Relaxed structures from a DFT study of Ce on Mo's site in MoS2 (P63/mmc)

They can include metastable forms and reference structures, such as a clean host or a free molecule. Learned potentials proposed many of the starting structures, and made any amorphous part.

A periodic cell (CeMo17S36), relaxed in r2SCAN+rVV10:
54
Lattice="9.5196 0 0 4.7598 8.2442 0 0 0 12.4361" pbc="T T T"
S 1.769 0.817 1.476
S 7.748 0.812 1.466
S 4.76 0.91 1.548
S 9.524 3.872 1.478
S 7.953 6.426 1.541
S 11.097 6.42 1.546
S 3.177 3.669 1.572
S 6.359 3.669 1.572
S 4.767 6.426 1.573
Mo 3.215 1.809 3.106
Mo 6.288 1.809 3.105
Ce 9.501 1.817 3.096
Mo 4.762 4.582 3.106
Mo 7.931 4.645 3.105
Mo 11.106 4.631 3.105
Mo 6.401 7.292 3.106
Mo 9.518 7.327 3.107
Mo 12.641 7.288 3.107
S 3.176 3.669 4.64
S 6.36 3.669 4.638
S 4.767 6.427 4.639
S 1.76 0.82 4.729
S 7.756 0.815 4.739
S 4.761 0.91 4.665
S 9.523 3.865 4.728
S 7.952 6.424 4.67
S 11.098 6.419 4.666
S 3.174 1.829 7.771
S 6.346 1.83 7.771
S 9.52 1.83 7.772
S 4.759 4.578 7.772
S 7.933 4.578 7.771
S 11.107 4.579 7.77
S 6.348 7.328 7.773
S 9.521 7.328 7.771
S 12.693 7.327 7.771
Mo 1.592 0.921 9.326
Mo 4.764 0.92 9.324
Mo 7.937 0.92 9.324
Mo 3.178 3.668 9.324
Mo 6.351 3.668 9.325
Mo 9.525 3.669 9.323
Mo 4.764 6.417 9.324
Mo 7.938 6.417 9.324
Mo 11.111 6.417 9.324
S 3.173 1.833 10.879
S 6.345 1.832 10.878
S 9.519 1.834 10.876
S 4.758 4.581 10.877
S 7.933 4.581 10.876
S 11.104 4.582 10.877
S 6.345 7.329 10.877
S 9.52 7.33 10.878
S 12.691 7.33 10.877

A periodic cell (CeMo17S36, atomic moments summing to 1.7 μB), relaxed in r2SCAN+rVV10:
54
Lattice="9.5196 0 0 4.7598 8.2442 0 0 0 12.4361" pbc="T T T"
S 1.774 0.81 1.461
S 7.762 0.821 1.463
S 4.771 0.902 1.523
S 9.518 3.877 1.464
S 7.954 6.424 1.522
S 11.094 6.432 1.525
S 3.155 3.656 1.571
S 6.352 3.668 1.566
S 4.763 6.422 1.567
Mo 3.256 1.785 3.108
Mo 6.279 1.815 3.105
Ce 9.52 1.828 3.1
Mo 4.747 4.575 3.106
Mo 7.912 4.659 3.106
Mo 11.103 4.675 3.106
Mo 6.411 7.269 3.105
Mo 9.518 7.329 3.106
Mo 12.64 7.282 3.106
S 3.155 3.657 4.642
S 6.352 3.668 4.646
S 4.764 6.422 4.643
S 1.769 0.813 4.747
S 7.767 0.823 4.745
S 4.772 0.901 4.69
S 9.519 3.873 4.745
S 7.954 6.423 4.69
S 11.096 6.432 4.687
S 3.175 1.832 7.771
S 6.346 1.832 7.771
S 9.52 1.832 7.769
S 4.759 4.579 7.768
S 7.931 4.579 7.772
S 11.108 4.58 7.77
S 6.345 7.327 7.772
S 9.52 7.329 7.772
S 12.694 7.328 7.77
Mo 1.59 0.92 9.325
Mo 4.764 0.92 9.325
Mo 7.937 0.92 9.324
Mo 3.177 3.668 9.324
Mo 6.348 3.668 9.324
Mo 9.523 3.668 9.323
Mo 4.762 6.414 9.323
Mo 7.936 6.415 9.324
Mo 11.11 6.416 9.323
S 3.174 1.833 10.877
S 6.346 1.833 10.877
S 9.52 1.833 10.878
S 4.758 4.58 10.879
S 7.931 4.58 10.875
S 11.107 4.581 10.876
S 6.344 7.327 10.876
S 9.52 7.328 10.876
S 12.693 7.328 10.877

A periodic cell (CeMo17S36, charge +2), relaxed in r2SCAN+rVV10:
54
Lattice="9.5196 0 0 4.7598 8.2442 0 0 0 12.4361" pbc="T T T"
S 1.793 0.795 1.472
S 7.741 0.802 1.468
S 9.523 3.882 1.514
S 7.99 6.421 1.533
S 11.089 6.41 1.548
S 4.765 0.92 1.563
S 3.198 3.673 1.59
S 6.367 3.669 1.581
S 4.779 6.45 1.566
Mo 3.224 1.828 3.126
Mo 6.292 1.823 3.121
Ce 9.523 1.781 3.097
Mo 4.779 4.614 3.117
Mo 11.114 4.64 3.134
Mo 7.933 4.667 3.126
Mo 6.445 7.27 3.098
Mo 9.525 7.333 3.12
Mo 12.638 7.271 3.099
S 4.777 6.462 4.648
S 1.786 0.809 4.743
S 7.751 0.818 4.747
S 4.765 0.923 4.678
S 3.203 3.687 4.657
S 6.361 3.675 4.658
S 9.524 3.849 4.724
S 7.971 6.437 4.705
S 11.104 6.432 4.689
S 3.187 1.838 7.773
S 6.358 1.835 7.775
S 9.531 1.839 7.775
S 4.77 4.583 7.772
S 7.948 4.586 7.772
S 11.116 4.585 7.771
S 6.359 7.337 7.773
S 9.531 7.337 7.775
S 12.706 7.338 7.772
Mo 1.606 0.929 9.319
Mo 4.778 0.93 9.321
Mo 7.952 0.93 9.321
Mo 3.191 3.678 9.319
Mo 6.366 3.677 9.316
Mo 9.538 3.678 9.321
Mo 4.778 6.426 9.316
Mo 7.951 6.426 9.318
Mo 11.126 6.425 9.317
S 3.182 1.839 10.868
S 6.359 1.842 10.868
S 9.532 1.84 10.867
S 4.771 4.591 10.863
S 7.941 4.589 10.864
S 11.12 4.591 10.866
S 6.358 7.337 10.865
S 9.533 7.334 10.865
S 12.703 7.335 10.865

A periodic cell (CeMo17S36, charge -2), relaxed in r2SCAN+rVV10:
54
Lattice="9.5196 0 0 4.7598 8.2442 0 0 0 12.4361" pbc="T T T"
S 7.753 0.805 1.45
S 1.761 0.813 1.45
S 4.759 0.892 1.537
S 9.522 3.835 1.453
S 7.942 6.401 1.549
S 11.094 6.401 1.539
S 3.174 3.653 1.574
S 6.349 3.654 1.57
S 4.763 6.408 1.573
Mo 3.22 1.795 3.109
Mo 6.282 1.801 3.108
Ce 9.507 1.802 3.108
Mo 4.76 4.569 3.109
Mo 7.923 4.611 3.108
Mo 11.104 4.612 3.108
Mo 6.387 7.281 3.109
Mo 9.516 7.31 3.109
Mo 12.641 7.269 3.109
S 3.174 3.653 4.644
S 6.35 3.653 4.646
S 4.762 6.408 4.646
S 4.759 0.89 4.681
S 7.943 6.4 4.669
S 11.095 6.4 4.678
S 1.76 0.812 4.767
S 7.754 0.803 4.767
S 9.522 3.835 4.765
S 3.172 1.818 7.771
S 6.345 1.818 7.771
S 9.518 1.818 7.771
S 4.758 4.567 7.768
S 7.93 4.565 7.772
S 11.105 4.566 7.771
S 6.343 7.313 7.772
S 9.517 7.314 7.772
S 12.692 7.315 7.77
Mo 1.59 0.905 9.327
Mo 4.763 0.906 9.328
Mo 7.936 0.906 9.327
Mo 3.178 3.654 9.327
Mo 6.347 3.654 9.327
Mo 9.523 3.654 9.328
Mo 4.762 6.4 9.327
Mo 7.935 6.401 9.327
Mo 11.109 6.401 9.326
S 3.172 1.818 10.884
S 6.346 1.817 10.885
S 9.519 1.817 10.884
S 4.759 4.565 10.887
S 7.93 4.564 10.882
S 11.106 4.566 10.883
S 6.344 7.312 10.883
S 9.518 7.312 10.883
S 12.692 7.313 10.883

A periodic cell (CeMo17S36, charge -1, atomic moments summing to 0.8 μB), relaxed in r2SCAN+rVV10:
54
Lattice="9.5196 0 0 4.7598 8.2442 0 0 0 12.4361" pbc="T T T"
S 1.766 0.821 1.464
S 7.75 0.814 1.458
S 4.76 0.909 1.541
S 9.524 3.868 1.467
S 7.95 6.424 1.541
S 11.096 6.42 1.54
S 3.178 3.67 1.57
S 6.357 3.669 1.569
S 4.766 6.425 1.569
Mo 3.219 1.811 3.106
Mo 6.286 1.813 3.105
Ce 9.505 1.819 3.1
Mo 4.764 4.584 3.106
Mo 7.929 4.641 3.105
Mo 11.108 4.632 3.106
Mo 6.397 7.292 3.105
Mo 9.518 7.328 3.106
Mo 12.644 7.285 3.106
S 3.178 3.67 4.641
S 6.357 3.668 4.642
S 4.767 6.425 4.642
S 1.762 0.822 4.743
S 7.755 0.815 4.749
S 4.761 0.908 4.671
S 9.524 3.862 4.741
S 7.95 6.423 4.671
S 11.097 6.419 4.671
S 3.174 1.832 7.769
S 6.346 1.832 7.77
S 9.52 1.832 7.77
S 4.759 4.58 7.768
S 7.931 4.58 7.77
S 11.107 4.58 7.769
S 6.346 7.328 7.771
S 9.52 7.329 7.77
S 12.693 7.329 7.769
Mo 1.592 0.92 9.325
Mo 4.764 0.92 9.324
Mo 7.937 0.92 9.324
Mo 3.178 3.668 9.324
Mo 6.349 3.668 9.324
Mo 9.524 3.669 9.324
Mo 4.764 6.415 9.324
Mo 7.937 6.416 9.324
Mo 11.111 6.416 9.324
S 3.173 1.832 10.88
S 6.346 1.832 10.879
S 9.519 1.833 10.878
S 4.759 4.58 10.88
S 7.932 4.58 10.877
S 11.106 4.581 10.878
S 6.345 7.327 10.878
S 9.52 7.328 10.879
S 12.693 7.328 10.878

A periodic cell (CeMo17S36, charge +1, atomic moments summing to 0.9 μB), relaxed in r2SCAN+rVV10:
54
Lattice="9.5196 0 0 4.7598 8.2442 0 0 0 12.4361" pbc="T T T"
S 1.769 0.808 1.471
S 7.743 0.806 1.464
S 4.759 0.911 1.549
S 9.515 3.872 1.482
S 7.963 6.424 1.527
S 11.092 6.414 1.544
S 3.185 3.669 1.576
S 6.362 3.665 1.57
S 4.768 6.432 1.566
Mo 3.213 1.811 3.108
Mo 6.283 1.816 3.109
Ce 9.503 1.808 3.098
Mo 4.769 4.591 3.107
Mo 11.103 4.629 3.108
Mo 7.926 4.661 3.11
Mo 6.418 7.278 3.099
Mo 9.514 7.327 3.107
Mo 12.64 7.279 3.101
S 3.182 3.676 4.638
S 6.36 3.669 4.646
S 4.767 6.438 4.641
S 1.764 0.811 4.733
S 7.746 0.813 4.742
S 4.756 0.912 4.666
S 9.515 3.864 4.729
S 7.958 6.43 4.686
S 11.096 6.42 4.667
S 3.175 1.829 7.774
S 6.346 1.829 7.775
S 9.52 1.83 7.775
S 4.759 4.576 7.775
S 7.934 4.578 7.774
S 11.105 4.577 7.772
S 6.347 7.327 7.776
S 9.52 7.328 7.775
S 12.693 7.328 7.773
Mo 1.593 0.921 9.324
Mo 4.765 0.921 9.325
Mo 7.938 0.921 9.324
Mo 3.178 3.669 9.324
Mo 6.352 3.669 9.324
Mo 9.525 3.67 9.323
Mo 4.765 6.418 9.323
Mo 7.938 6.417 9.324
Mo 11.112 6.417 9.322
S 3.171 1.833 10.876
S 6.346 1.833 10.875
S 9.518 1.834 10.873
S 4.757 4.582 10.873
S 7.931 4.582 10.872
S 11.105 4.583 10.874
S 6.345 7.33 10.873
S 9.52 7.328 10.873
S 12.69 7.329 10.873

A periodic cell (CeMo37S76), relaxed in r2SCAN+rVV10:
114
Lattice="-11.1062 -8.2442 0 1.5866 -13.7404 0 -3.1732 -5.4962 12.4361" pbc="T T T"
S -9.519 -18.078 1.494
S -4.784 -15.593 1.548
S -3.249 -12.851 1.55
S -0.207 -12.944 1.495
S -9.526 -12.789 1.549
S -6.346 -12.822 1.54
S -4.728 -10.085 1.548
S -9.31 -7.447 1.496
S -3.142 -7.33 1.55
S -4.777 -4.605 1.55
S -1.599 -4.55 1.55
S -6.359 -18.331 1.574
S -1.655 -15.631 1.55
S -7.918 -15.489 1.55
S -11.109 -10.056 1.575
S -7.869 -10.127 1.55
S -1.57 -10.081 1.574
S -6.261 -7.357 1.55
S -0.017 -7.238 1.55
Mo -6.238 -20.193 3.109
Ce -9.519 -20.15 3.104
Mo -4.775 -17.421 3.11
Mo -7.913 -17.293 3.108
Mo -3.218 -14.684 3.11
Mo -0.091 -14.729 3.109
Mo -9.521 -14.6 3.109
Mo -6.337 -14.627 3.11
Mo -11.114 -11.882 3.11
Mo -7.913 -11.927 3.11
Mo -4.787 -11.913 3.11
Mo -1.69 -11.945 3.109
Mo -9.433 -9.23 3.109
Mo -6.296 -9.184 3.11
Mo -3.149 -9.163 3.11
Mo -0.018 -9.045 3.108
Mo -4.718 -6.429 3.11
Mo -1.593 -6.365 3.11
Mo -3.209 -3.691 3.11
S -6.361 -18.331 4.644
S -11.109 -10.055 4.645
S -1.569 -10.081 4.644
S -7.727 -21.185 4.719
S -3.191 -18.345 4.67
S -9.519 -18.082 4.719
S -4.784 -15.593 4.671
S -1.654 -15.63 4.669
S -11.122 -15.484 4.668
S -7.919 -15.49 4.668
S -3.248 -12.851 4.669
S -0.203 -12.942 4.72
S -9.527 -12.79 4.67
S -6.346 -12.822 4.68
S -7.869 -10.127 4.669
S -4.727 -10.085 4.672
S -6.262 -7.357 4.67
S -3.141 -7.33 4.67
S -1.599 -4.551 4.67
S -11.107 -22.903 7.772
S -9.519 -20.152 7.768
S -6.344 -20.152 7.77
S -11.107 -17.402 7.77
S -7.931 -17.402 7.77
S -4.758 -17.405 7.773
S -1.586 -17.405 7.778
S -12.693 -14.655 7.775
S -9.519 -14.656 7.772
S -6.345 -14.656 7.773
S -3.171 -14.656 7.773
S -11.107 -11.908 7.774
S -7.933 -11.909 7.773
S -4.76 -11.907 7.773
S -1.588 -11.908 7.771
S -9.519 -9.162 7.771
S -6.347 -9.159 7.771
S -3.172 -9.159 7.772
S -4.758 -6.411 7.775
Mo -9.519 -23.816 9.327
Mo -11.106 -21.068 9.324
Mo -7.931 -21.069 9.324
Mo -12.692 -18.32 9.327
Mo -9.519 -18.319 9.323
Mo -6.346 -18.32 9.326
Mo -3.173 -18.321 9.331
Mo -11.105 -15.572 9.327
Mo -7.932 -15.572 9.327
Mo -4.759 -15.572 9.328
Mo -1.586 -15.571 9.331
Mo -12.691 -12.824 9.331
Mo -9.519 -12.824 9.327
Mo -6.345 -12.824 9.327
Mo -3.172 -12.824 9.327
Mo -7.932 -10.076 9.326
Mo -4.759 -10.075 9.327
Mo -6.346 -7.328 9.327
Mo -3.172 -7.327 9.329
S -11.104 -22.898 10.883
S -7.933 -22.9 10.881
S -12.692 -20.153 10.881
S -9.518 -20.152 10.877
S -6.346 -20.152 10.881
S -11.105 -17.405 10.88
S -7.933 -17.404 10.88
S -4.761 -17.404 10.884
S -1.586 -17.404 10.887
S -12.691 -14.658 10.885
S -9.519 -14.656 10.883
S -6.345 -14.656 10.883
S -3.174 -14.654 10.884
S -11.103 -11.907 10.884
S -7.932 -11.908 10.882
S -4.76 -11.907 10.882
S -6.346 -9.16 10.881
S -3.173 -9.16 10.882
S -4.76 -6.414 10.885

A periodic cell (CeMo37S76, charge -2), relaxed in r2SCAN+rVV10:
114
Lattice="-11.1062 -8.2442 0 1.5866 -13.7404 0 -3.1732 -5.4962 12.4361" pbc="T T T"
S -9.521 -18.102 1.467
S -1.637 -15.617 1.548
S -7.923 -15.514 1.548
S -0.193 -12.935 1.466
S -6.349 -12.825 1.541
S -3.233 -12.844 1.547
S -7.889 -10.117 1.546
S -9.329 -7.438 1.465
S -6.286 -7.349 1.547
S -0.014 -7.265 1.546
S -6.354 -18.328 1.569
S -4.779 -15.585 1.551
S -9.525 -12.804 1.55
S -11.109 -10.067 1.57
S -4.742 -10.084 1.551
S -1.579 -10.079 1.57
S -3.151 -7.33 1.551
S -4.774 -4.6 1.551
S -1.599 -4.56 1.551
Ce -9.52 -20.154 3.108
Mo -6.255 -20.174 3.109
Mo -4.769 -17.414 3.109
Mo -7.906 -17.319 3.108
Mo -3.205 -14.675 3.109
Mo -0.066 -14.724 3.109
Mo -9.522 -14.62 3.109
Mo -6.346 -14.632 3.109
Mo -11.113 -11.896 3.109
Mo -7.915 -11.923 3.109
Mo -4.784 -11.918 3.109
Mo -1.679 -11.929 3.108
Mo -9.457 -9.228 3.109
Mo -6.317 -9.177 3.109
Mo -3.161 -9.161 3.109
Mo -0.028 -9.069 3.108
Mo -4.729 -6.43 3.109
Mo -1.587 -6.377 3.109
Mo -3.205 -3.682 3.109
S -6.354 -18.328 4.649
S -11.109 -10.067 4.648
S -1.578 -10.08 4.647
S -3.187 -18.341 4.667
S -4.779 -15.585 4.667
S -1.637 -15.617 4.67
S -11.12 -15.51 4.671
S -7.924 -15.515 4.67
S -9.525 -12.804 4.667
S -6.349 -12.825 4.676
S -3.233 -12.844 4.67
S -7.889 -10.117 4.671
S -4.742 -10.085 4.666
S -6.286 -7.35 4.671
S -3.151 -7.33 4.667
S -1.599 -4.561 4.667
S -7.743 -21.178 4.753
S -9.521 -18.103 4.75
S -0.193 -12.935 4.752
S -11.105 -22.902 7.771
S -9.519 -20.152 7.766
S -6.343 -20.149 7.77
S -11.108 -17.403 7.77
S -7.929 -17.403 7.77
S -4.758 -17.404 7.771
S -1.585 -17.404 7.774
S -12.692 -14.654 7.771
S -9.519 -14.655 7.77
S -6.345 -14.655 7.77
S -3.171 -14.656 7.77
S -11.106 -11.908 7.771
S -7.933 -11.909 7.771
S -4.759 -11.907 7.771
S -1.587 -11.906 7.77
S -9.519 -9.161 7.77
S -6.346 -9.159 7.769
S -3.173 -9.16 7.769
S -4.759 -6.41 7.771
Mo -9.518 -23.817 9.327
Mo -11.106 -21.069 9.324
Mo -7.932 -21.069 9.323
Mo -12.694 -18.321 9.328
Mo -9.52 -18.32 9.323
Mo -6.345 -18.32 9.329
Mo -3.173 -18.321 9.331
Mo -11.106 -15.573 9.327
Mo -7.933 -15.572 9.326
Mo -4.76 -15.572 9.326
Mo -1.586 -15.572 9.33
Mo -12.692 -12.825 9.331
Mo -9.519 -12.825 9.328
Mo -6.346 -12.825 9.327
Mo -3.173 -12.824 9.327
Mo -7.933 -10.077 9.326
Mo -4.76 -10.076 9.327
Mo -6.346 -7.328 9.327
Mo -3.173 -7.329 9.325
S -11.103 -22.899 10.883
S -7.931 -22.899 10.883
S -12.691 -20.153 10.884
S -9.518 -20.152 10.88
S -6.346 -20.152 10.884
S -11.105 -17.405 10.882
S -7.934 -17.403 10.882
S -4.76 -17.401 10.885
S -1.585 -17.404 10.888
S -12.693 -14.659 10.884
S -9.519 -14.656 10.885
S -6.346 -14.656 10.884
S -3.174 -14.655 10.883
S -11.104 -11.906 10.885
S -7.932 -11.907 10.884
S -4.759 -11.907 10.884
S -6.346 -9.16 10.883
S -3.173 -9.159 10.885
S -4.758 -6.414 10.884

A periodic cell (CeMo37S76, charge -1, atomic moments summing to 0.8 μB), relaxed in r2SCAN+rVV10:
114
Lattice="-11.1062 -8.2442 0 1.5866 -13.7404 0 -3.1732 -5.4962 12.4361" pbc="T T T"
S -9.518 -18.082 1.484
S -4.781 -15.589 1.548
S -1.647 -15.624 1.548
S -7.919 -15.496 1.548
S -0.202 -12.941 1.485
S -9.524 -12.793 1.548
S -6.345 -12.822 1.54
S -3.241 -12.848 1.548
S -7.874 -10.122 1.548
S -4.731 -10.084 1.548
S -9.313 -7.443 1.485
S -6.268 -7.353 1.548
S -3.143 -7.328 1.549
S -0.014 -7.246 1.548
S -4.775 -4.602 1.549
S -1.598 -4.552 1.549
S -6.356 -18.328 1.571
S -11.107 -10.059 1.572
S -1.572 -10.079 1.571
Mo -6.241 -20.184 3.109
Ce -9.517 -20.15 3.106
Mo -4.77 -17.418 3.109
Mo -7.909 -17.3 3.108
Mo -3.214 -14.681 3.109
Mo -0.081 -14.728 3.109
Mo -9.52 -14.604 3.109
Mo -6.34 -14.628 3.109
Mo -11.113 -11.887 3.109
Mo -7.911 -11.924 3.109
Mo -4.784 -11.915 3.109
Mo -1.685 -11.937 3.108
Mo -9.44 -9.228 3.109
Mo -6.3 -9.181 3.109
Mo -3.152 -9.161 3.109
Mo -0.021 -9.052 3.108
Mo -4.72 -6.429 3.109
Mo -1.589 -6.367 3.109
Mo -3.207 -3.687 3.109
S -6.357 -18.328 4.646
S -11.108 -10.059 4.646
S -1.571 -10.079 4.646
S -7.728 -21.182 4.73
S -3.188 -18.342 4.669
S -9.518 -18.085 4.731
S -4.781 -15.589 4.67
S -1.647 -15.624 4.67
S -11.12 -15.491 4.67
S -7.919 -15.497 4.67
S -0.2 -12.94 4.731
S -9.524 -12.793 4.669
S -6.345 -12.822 4.679
S -3.24 -12.848 4.67
S -7.874 -10.121 4.67
S -4.73 -10.084 4.67
S -6.268 -7.353 4.67
S -3.143 -7.329 4.669
S -1.597 -4.552 4.669
S -11.107 -22.903 7.771
S -9.519 -20.152 7.765
S -6.343 -20.15 7.769
S -11.108 -17.403 7.769
S -7.93 -17.403 7.769
S -4.758 -17.405 7.772
S -1.586 -17.405 7.776
S -12.693 -14.654 7.773
S -9.52 -14.656 7.771
S -6.345 -14.656 7.772
S -3.171 -14.657 7.772
S -11.107 -11.909 7.772
S -7.933 -11.909 7.772
S -4.759 -11.908 7.772
S -1.588 -11.907 7.77
S -9.52 -9.162 7.769
S -6.346 -9.159 7.77
S -3.172 -9.159 7.771
S -4.758 -6.41 7.773
Mo -9.518 -23.816 9.327
Mo -11.105 -21.069 9.323
Mo -7.931 -21.068 9.323
Mo -12.693 -18.32 9.327
Mo -9.519 -18.32 9.322
Mo -6.345 -18.32 9.327
Mo -3.173 -18.32 9.332
Mo -11.106 -15.572 9.327
Mo -7.932 -15.572 9.327
Mo -4.759 -15.572 9.327
Mo -1.586 -15.572 9.331
Mo -12.692 -12.824 9.332
Mo -9.519 -12.824 9.328
Mo -6.346 -12.824 9.327
Mo -3.172 -12.824 9.327
Mo -7.933 -10.076 9.326
Mo -4.76 -10.075 9.326
Mo -6.346 -7.327 9.327
Mo -3.172 -7.328 9.328
S -11.103 -22.898 10.883
S -7.932 -22.899 10.882
S -12.691 -20.153 10.882
S -9.518 -20.152 10.878
S -6.347 -20.153 10.882
S -11.105 -17.405 10.881
S -7.934 -17.404 10.881
S -4.761 -17.403 10.885
S -1.586 -17.404 10.889
S -12.692 -14.659 10.885
S -9.519 -14.656 10.883
S -6.346 -14.656 10.883
S -3.174 -14.655 10.884
S -11.104 -11.906 10.885
S -7.932 -11.907 10.883
S -4.759 -11.907 10.883
S -6.347 -9.16 10.882
S -3.173 -9.16 10.883
S -4.759 -6.414 10.885

A periodic cell (CeMo17S36, charge +1, net moment 1 μB), relaxed in HSE06:
54
Lattice="9.5196 0 0 4.7598 8.2442 0 0 0 12.4361" pbc="T T T"
S 1.769 0.813 1.494
S 7.743 0.808 1.491
S 9.52 3.872 1.503
S 7.959 6.424 1.546
S 4.758 0.906 1.56
S 3.18 3.668 1.592
S 6.361 3.66 1.588
S 4.763 6.429 1.585
S 11.089 6.416 1.558
Mo 3.232 1.806 3.106
Mo 6.269 1.812 3.111
Ce 9.501 1.811 3.099
Mo 4.768 4.585 3.106
Mo 11.108 4.643 3.107
Mo 7.924 4.664 3.11
Mo 6.415 7.276 3.101
Mo 9.515 7.327 3.107
Mo 12.632 7.272 3.101
S 3.178 3.672 4.621
S 6.359 3.664 4.628
S 4.761 6.433 4.622
S 1.766 0.817 4.712
S 7.747 0.813 4.716
S 4.755 0.906 4.655
S 9.518 3.865 4.708
S 7.955 6.43 4.666
S 11.092 6.42 4.654
S 3.176 1.831 7.794
S 6.347 1.831 7.794
S 9.521 1.831 7.793
S 4.761 4.579 7.793
S 7.935 4.58 7.793
S 11.107 4.579 7.792
S 6.348 7.328 7.794
S 9.52 7.33 7.793
S 12.695 7.329 7.792
Mo 1.593 0.921 9.324
Mo 4.765 0.921 9.325
Mo 7.938 0.921 9.324
Mo 3.179 3.669 9.323
Mo 6.352 3.669 9.324
Mo 9.525 3.67 9.323
Mo 4.765 6.418 9.323
Mo 7.938 6.417 9.323
Mo 11.111 6.418 9.322
S 3.173 1.834 10.856
S 6.348 1.835 10.855
S 9.52 1.834 10.855
S 4.759 4.583 10.854
S 7.933 4.583 10.853
S 11.107 4.584 10.853
S 6.347 7.33 10.854
S 9.521 7.329 10.854
S 12.692 7.33 10.854

A periodic cell (CeMo17S36), relaxed in HSE06:
54
Lattice="9.5196 0 0 4.7598 8.2442 0 0 0 12.4361" pbc="T T T"
S 1.767 0.815 1.495
S 7.747 0.81 1.485
S 9.522 3.871 1.497
S 4.758 0.909 1.567
S 3.175 3.668 1.591
S 6.358 3.667 1.591
S 4.765 6.425 1.592
S 7.951 6.424 1.56
S 11.096 6.419 1.565
Mo 3.215 1.808 3.106
Mo 6.288 1.809 3.105
Ce 9.501 1.817 3.096
Mo 4.762 4.582 3.106
Mo 7.931 4.645 3.105
Mo 11.105 4.631 3.105
Mo 6.401 7.292 3.106
Mo 9.517 7.327 3.107
Mo 12.641 7.288 3.107
S 4.759 0.909 4.646
S 3.175 3.668 4.621
S 6.358 3.667 4.619
S 4.766 6.426 4.62
S 11.096 6.418 4.647
S 1.758 0.819 4.71
S 7.755 0.814 4.72
S 9.521 3.864 4.709
S 7.95 6.423 4.652
S 3.175 1.83 7.79
S 6.348 1.831 7.79
S 9.522 1.831 7.791
S 4.761 4.579 7.791
S 7.934 4.579 7.79
S 11.108 4.58 7.789
S 6.349 7.329 7.792
S 9.522 7.329 7.79
S 12.694 7.328 7.79
Mo 1.592 0.921 9.326
Mo 4.765 0.921 9.324
Mo 7.938 0.921 9.324
Mo 3.178 3.668 9.324
Mo 6.351 3.668 9.325
Mo 9.525 3.67 9.323
Mo 4.764 6.417 9.324
Mo 7.938 6.417 9.324
Mo 11.111 6.417 9.324
S 3.174 1.834 10.86
S 6.346 1.833 10.859
S 9.52 1.835 10.858
S 4.76 4.582 10.858
S 7.934 4.582 10.857
S 11.105 4.583 10.858
S 6.346 7.33 10.858
S 9.521 7.331 10.859
S 12.693 7.331 10.858

A periodic cell (CeMo17S36, charge -1, net moment 1 μB), relaxed in HSE06:
54
Lattice="9.5196 0 0 4.7598 8.2442 0 0 0 12.4361" pbc="T T T"
S 1.765 0.819 1.483
S 7.748 0.813 1.477
S 9.522 3.867 1.486
S 4.758 0.908 1.56
S 3.176 3.669 1.589
S 6.356 3.668 1.588
S 4.765 6.424 1.589
S 7.949 6.423 1.56
S 11.095 6.419 1.559
Mo 3.219 1.811 3.106
Mo 6.286 1.813 3.105
Ce 9.505 1.818 3.1
Mo 4.764 4.584 3.106
Mo 7.929 4.641 3.105
Mo 11.108 4.632 3.106
Mo 6.397 7.292 3.105
Mo 9.518 7.328 3.106
Mo 12.644 7.285 3.106
S 3.177 3.668 4.622
S 6.356 3.667 4.623
S 4.766 6.423 4.623
S 1.76 0.821 4.724
S 7.754 0.814 4.73
S 4.759 0.907 4.652
S 9.523 3.861 4.722
S 7.949 6.422 4.652
S 11.096 6.418 4.652
S 3.175 1.833 7.788
S 6.348 1.833 7.789
S 9.521 1.833 7.789
S 4.761 4.581 7.787
S 7.933 4.581 7.789
S 11.108 4.581 7.788
S 6.347 7.329 7.79
S 9.521 7.33 7.789
S 12.694 7.33 7.788
Mo 1.592 0.92 9.325
Mo 4.764 0.921 9.324
Mo 7.938 0.92 9.324
Mo 3.178 3.669 9.324
Mo 6.349 3.668 9.324
Mo 9.524 3.669 9.324
Mo 4.764 6.415 9.324
Mo 7.937 6.416 9.324
Mo 11.111 6.416 9.324
S 3.175 1.834 10.861
S 6.348 1.833 10.861
S 9.521 1.834 10.859
S 4.761 4.581 10.861
S 7.933 4.581 10.858
S 11.108 4.582 10.859
S 6.346 7.329 10.859
S 9.521 7.329 10.86
S 12.694 7.33 10.859

A periodic cell (CeMo17S36, charge -2), relaxed in HSE06:
54
Lattice="9.5196 0 0 4.7598 8.2442 0 0 0 12.4361" pbc="T T T"
S 1.75 0.813 1.474
S 7.76 0.806 1.476
S 9.522 3.833 1.474
S 4.757 0.892 1.558
S 3.172 3.651 1.591
S 6.348 3.651 1.589
S 4.76 6.403 1.59
S 7.939 6.401 1.569
S 11.093 6.402 1.56
Mo 3.22 1.798 3.109
Mo 6.283 1.802 3.109
Ce 9.508 1.808 3.109
Mo 4.759 4.566 3.109
Mo 7.918 4.609 3.108
Mo 11.112 4.613 3.108
Mo 6.379 7.276 3.109
Mo 9.515 7.31 3.109
Mo 12.647 7.266 3.109
S 3.172 3.651 4.626
S 6.348 3.651 4.628
S 4.76 6.402 4.629
S 7.94 6.4 4.648
S 1.75 0.812 4.744
S 7.761 0.804 4.742
S 4.757 0.891 4.66
S 9.522 3.833 4.744
S 11.094 6.401 4.658
S 3.174 1.819 7.792
S 6.346 1.819 7.792
S 9.52 1.819 7.79
S 4.76 4.567 7.789
S 7.931 4.566 7.792
S 11.107 4.567 7.791
S 6.345 7.314 7.792
S 9.518 7.315 7.792
S 12.693 7.315 7.791
Mo 1.59 0.905 9.327
Mo 4.763 0.906 9.328
Mo 7.936 0.906 9.327
Mo 3.177 3.654 9.327
Mo 6.348 3.653 9.327
Mo 9.523 3.654 9.327
Mo 4.762 6.4 9.327
Mo 7.935 6.401 9.327
Mo 11.11 6.402 9.327
S 3.174 1.819 10.864
S 6.347 1.819 10.864
S 9.52 1.818 10.864
S 4.76 4.566 10.866
S 7.931 4.566 10.862
S 11.108 4.567 10.862
S 6.345 7.313 10.863
S 9.519 7.313 10.863
S 12.693 7.314 10.863
